Relaxed structures: InGa3P2Sb2

The P and Sb atoms of InGa3P2Sb2 were arranged in different patterns on the sites that they share. All patterns used one cell of 16 atoms with 8 of these sites, and the atoms and the lattice relaxed.

InGa3P2Sb2 (Cc), relaxed in PBEsol (VASP):
{"group": "Cc", "cell": {"a": 14.373, "b": 8.335, "c": 8.325, "beta": 125.08}, "sites": [["Ga", "4a", 0.0068, 0.49, 0.0074], ["Ga", "4a", 0.25, 0.2639, 0.4875], ["Ga", "4a", 0.4921, 0.4832, 0.4928], ["In", "4a", 0.2502, 0.2657, 0.0139], ["P", "4a", 0.1206, 0.4896, 0.3693], ["P", "4a", 0.3794, 0.248, 0.3885], ["Sb", "4a", 0.1216, 0.0079, 0.3708], ["Sb", "4a", 0.3793, 0.2511, 0.8699]]}

InGa3P2Sb2 (I-4m2), relaxed in PBEsol (VASP):
{"group": "I-4m2", "cell": {"a": 8.328, "c": 11.798}, "sites": [["Ga", "2a", 0, 0, 0], ["Ga", "2b", 0, 0, 0.5], ["Ga", "8h", 0.2356, 0.2644, 0.75], ["In", "4f", 0, 0.5, 0.5152], ["P", "8i", 0, 0.242, 0.631], ["Sb", "8i", 0, 0.2436, 0.1303]]}
